Relaxed structures: CaMg11Pd

The amount of Cd in CaMg11Pd was varied, by putting it in place of one Mg atom (next to 10 Mg) in cells of 26 and 13 atoms. In each cell the atoms and the lattice relaxed.

CaMg11Pd (C2/m), relaxed in PBEsol (our DFT code):
{"group": "C2/m", "cell": {"a": 5.741, "b": 14.356, "c": 7.604, "beta": 110.9}, "sites": [["Ca", "2a", 0, 0, 0], ["Mg", "2c", 0, 0, 0.5], ["Mg", "4e", 0.25, 0.25, 0], ["Mg", "8j", 0.0953, 0.3967, 0.221], ["Mg", "8j", 0.1902, 0.1685, 0.3606], ["Pd", "2d", 0, 0.5, 0.5]]}

CaMg11Pd (C2/m), relaxed in SOGGA (VASP):
{"group": "C2/m", "cell": {"a": 5.733, "b": 14.347, "c": 7.605, "beta": 110.92}, "sites": [["Ca", "2a", 0, 0, 0], ["Mg", "2c", 0, 0, 0.5], ["Mg", "4e", 0.25, 0.25, 0], ["Mg", "8j", 0.0955, 0.3966, 0.2211], ["Mg", "8j", 0.1901, 0.1688, 0.3608], ["Pd", "2d", 0, 0.5, 0.5]]}

CaMg11Pd (C2/m), relaxed in HSE06 (our DFT code):
{"group": "C2/m", "cell": {"a": 5.791, "b": 14.471, "c": 7.65, "beta": 110.89}, "sites": [["Ca", "2a", 0, 0, 0], ["Mg", "2c", 0, 0, 0.5], ["Mg", "4e", 0.25, 0.25, 0], ["Mg", "8j", 0.0954, 0.3964, 0.2216], ["Mg", "8j", 0.1894, 0.1686, 0.3604], ["Pd", "2d", 0, 0.5, 0.5]]}

Cd substituting for Mg (next to 10 Mg) in CaMg11Pd (C2/m), 4.55% Cd, relaxed in r2SCAN (our DFT code):
26
Lattice="-3.0336 -0.0127 -7.2512 -2.8244 7.0756 0.0101 8.3685 0.0276 -7.2827" pbc="T T T"
Ca 2.512 7.086 -14.515
Mg 2.654 4.681 -11.924
Pd 1.145 0.001 -10.88
Mg 4.001 0.011 -10.9
Mg 2.524 2.417 -9.867
Mg -0.289 4.663 -9.853
Mg -0.169 1.487 -8.866
Mg 5.565 1.5 -8.911
Mg -2.96 5.587 -8.854
Mg 2.732 5.615 -8.893
Ca 2.666 0.012 -7.276
Cd -1.595 3.535 -7.254
Mg 1.223 3.567 -7.265
Mg 4.106 3.555 -7.27
Mg -4.414 3.503 -7.243
Mg -0.231 1.483 -5.654
Mg 5.479 1.496 -5.646
Mg -3.022 5.583 -5.642
Mg 2.646 5.611 -5.628
Mg -2.901 2.408 -4.655
Mg 2.774 2.42 -4.665
Mg -0.043 4.665 -4.65
Pd -1.512 -0.006 -3.638
Mg 1.334 0.004 -3.633
Mg -0.114 2.418 -2.607
Mg -2.931 4.663 -2.592

Cd substituting for Mg (next to 10 Mg) in CaMg11Pd (C2/m), 4.55% Cd, relaxed in PBEsol (our DFT code):
26
Lattice="-3.0277 -0.0153 -7.2188 -2.8123 7.0398 0.0099 8.344 0.0323 -7.2467" pbc="T T T"
Ca 2.508 7.054 -14.445
Mg 2.656 4.67 -11.87
Pd 1.139 0.001 -10.828
Mg 3.987 0.013 -10.849
Mg 2.506 2.395 -9.819
Mg -0.294 4.649 -9.803
Mg 5.55 1.492 -8.864
Mg -0.174 1.476 -8.818
Mg -2.95 5.562 -8.805
Mg 2.728 5.594 -8.845
Ca 2.654 0.011 -7.244
Mg -4.4 3.479 -7.21
Cd -1.591 3.516 -7.221
Mg 4.095 3.54 -7.235
Mg 1.218 3.554 -7.231
Mg -0.232 1.471 -5.636
Mg 5.462 1.487 -5.625
Mg -3.008 5.557 -5.624
Mg 2.64 5.588 -5.605
Mg -2.888 2.384 -4.638
Mg 2.769 2.4 -4.643
Mg -0.037 4.652 -4.63
Pd -1.509 -0.008 -3.624
Mg 1.329 0.004 -3.616
Mg -0.117 2.396 -2.593
Mg -2.923 4.648 -2.58

Cd substituting for Mg (next to 10 Mg) in CaMg11Pd (C2/m), 4.55% Cd, relaxed in SOGGA (VASP):
26
Lattice="-3.021 -0.0131 -7.2101 -2.8125 7.0422 0.0104 8.336 0.0283 -7.2424" pbc="T T T"
Mg 2.651 4.667 -11.856
Pd 1.141 0.002 -10.818
Mg 3.986 0.011 -10.839
Mg 2.509 2.398 -9.812
Mg -0.293 4.646 -9.794
Mg 5.546 1.491 -8.857
Mg -0.17 1.476 -8.808
Mg -2.945 5.564 -8.796
Mg 2.724 5.595 -8.836
Ca 2.653 0.009 -7.237
Mg -4.393 3.484 -7.201
Cd -1.588 3.518 -7.213
Mg 4.09 3.539 -7.229
Mg 1.217 3.553 -7.225
Ca -5.829 7.028 -7.189
Mg -0.23 1.473 -5.63
Mg 5.457 1.483 -5.623
Mg -3.006 5.561 -5.618
Mg 2.635 5.587 -5.601
Mg -2.883 2.391 -4.632
Mg 2.767 2.402 -4.638
Mg -0.043 4.649 -4.626
Pd -1.505 -0.007 -3.618
Mg 1.329 0.004 -3.613
Mg -0.112 2.401 -2.589
Mg -2.922 4.648 -2.578

Cd substituting for Mg (next to 10 Mg) in CaMg11Pd (C2/m), 4.55% Cd, relaxed in HSE06 (our DFT code):
26
Lattice="-3.059 -0.0115 -7.29 -2.8396 7.0846 0.0054 8.4169 0.034 -7.3126" pbc="T T T"
Ca 2.52 7.104 -14.589
Mg 2.668 4.701 -11.988
Mg 4.018 0.017 -10.952
Pd 1.143 0.006 -10.936
Mg 2.529 2.418 -9.911
Mg -0.295 4.683 -9.901
Mg 5.597 1.506 -8.954
Mg -0.171 1.49 -8.915
Mg -2.984 5.597 -8.908
Mg 2.746 5.624 -8.942
Ca 2.677 0.014 -7.31
Mg -4.452 3.511 -7.285
Cd -1.61 3.542 -7.293
Mg 1.233 3.573 -7.301
Mg 4.128 3.565 -7.304
Mg -0.235 1.487 -5.678
Mg 5.51 1.506 -5.666
Mg -3.049 5.594 -5.671
Mg 2.659 5.623 -5.654
Mg -2.925 2.401 -4.685
Mg 2.79 2.418 -4.691
Mg -0.038 4.681 -4.678
Mg 1.339 0.006 -3.651
Pd -4.362 7.078 -3.65
Mg -0.123 2.415 -2.618
Mg -2.95 4.678 -2.605

Cd substituting for Mg (next to 10 Mg) in CaMg11Pd (C2/m), 9.09% Cd, relaxed in r2SCAN (our DFT code):
13
Lattice="5.6938 0.0242 -0.0323 -2.6852 0.0047 7.1681 2.816 -7.1159 -0.0322" pbc="T T T"
Mg 1.408 -3.558 -0.016
Cd 4.255 -3.546 -0.032
Ca 0 0 0
Mg 5.607 -5.611 1.528
Mg 2.818 -1.482 1.566
Mg 2.932 -4.678 2.527
Mg 0.113 -2.418 2.56
Mg -1.343 0.002 3.584
Pd 1.504 0.014 3.568
Mg 5.711 -4.669 4.543
Mg 2.893 -2.409 4.576
Mg 3.007 -5.605 5.538
Mg 0.218 -1.476 5.576

Cd substituting for Mg (next to 10 Mg) in CaMg11Pd (C2/m), 9.09% Cd, relaxed in PBEsol (our DFT code):
13
Lattice="5.6812 0.0268 -0.0296 -2.6762 0.0044 7.1212 2.8063 -7.0856 -0.0317" pbc="T T T"
Mg 1.403 -3.543 -0.016
Cd 4.244 -3.529 -0.031
Ca 0 0 0
Mg 5.59 -5.591 1.512
Mg 2.812 -1.472 1.551
Mg 2.928 -4.665 2.507
Mg 0.116 -2.4 2.54
Pd 1.502 0.016 3.546
Mg -1.338 0.002 3.561
Mg 5.696 -4.654 4.52
Mg 2.884 -2.389 4.553
Mg 2.999 -5.583 5.508
Mg 0.222 -1.463 5.548

Cd substituting for Mg (next to 10 Mg) in CaMg11Pd (C2/m), 9.09% Cd, relaxed in SOGGA (VASP):
13
Lattice="5.6731 0.0236 -0.0326 -2.6762 0.0048 7.1174 2.8063 -7.0816 -0.0321" pbc="T T T"
Mg 1.403 -3.541 -0.016
Cd 4.24 -3.529 -0.032
Ca 0 0 0
Mg 5.584 -5.589 1.509
Mg 2.808 -1.473 1.549
Mg 2.927 -4.66 2.505
Mg 0.111 -2.403 2.538
Pd 1.498 0.014 3.542
Mg -1.338 0.002 3.559
Mg 5.692 -4.651 4.515
Mg 2.877 -2.393 4.547
Mg 2.995 -5.58 5.504
Mg 0.219 -1.464 5.543

Cd substituting for Mg (next to 10 Mg) in CaMg11Pd (C2/m), 9.09% Cd, relaxed in HSE06 (our DFT code):
13
Lattice="5.7384 0.0232 -0.0269 -2.6995 0.0045 7.1798 2.8394 -7.1461 -0.0288" pbc="T T T"
Mg 1.42 -3.573 -0.014
Cd 4.289 -3.561 -0.028
Ca 0 0 0
Mg 5.653 -5.64 1.537
Mg 2.837 -1.487 1.573
Mg 2.958 -4.708 2.533
Mg 0.12 -2.419 2.564
Mg -1.35 0.002 3.59
Pd 1.519 0.014 3.576
Mg 5.759 -4.699 4.56
Mg 2.92 -2.41 4.592
Mg 3.042 -5.632 5.551
Mg 0.225 -1.479 5.587
